Computed properties of AuSbS2 (C2/m)

This crystal was derived from AuSbTe2 (Cm; itself made from GeTe by substitution) by replacing Te by S.

VASP relaxed the cell in PBE, with PBE PAW potentials (S, Sb, Au), a 450 eV cutoff, Gaussian smearing of 0.1 eV.

Computing times, on virtual CPUs of a shared server
Method | k-points | One run
PBE (VASP) | 11×11×6 | 2.5 min on 1 CPU
One run is the wall time to compute the 4-atom cell from scratch, at fixed geometry with those k-points, plus any analysis of its bands, orbitals and charges, which differs between methods.

A machine-learned potential finds that this structure, once disturbed, distorts and gains at least 155 meV per atom. The density of states is a broadened average over interpolated bands, and can be 20% or more from the value at the Fermi level itself. In a related crystal, the mean Fermi velocity still moved on a denser k-mesh. The formation energy's elemental references include the S8 molecule. The Fermi velocity is from interpolated bands, which at times puts it 10 to 20% too low.

The crystal is monoclinic (C2/m). Its primitive cell in fractional coordinates:
a, b, c = 4.004, 4.004, 7.42 Å; α, β, γ = 115.04°, 115.04°, 57.66°
Sb 0.0157 0.0157 0.0052
S 0.215 0.215 0.7554
S 0.8165 0.8165 0.2551
Au 0.5158 0.5158 0.5052

Property | PBE
Formation energy (eV/atom) | 0.002
Volume per atom (Å³) | 22.00
Density of states at E_F (states/eV per atom) | 0.22
Mean Fermi velocity (10⁵ m/s) | 7.9

It has no band gap in PBE. The machine-learned potential MACE-MPA-0 has no result, as it relaxes the crystal to another structure.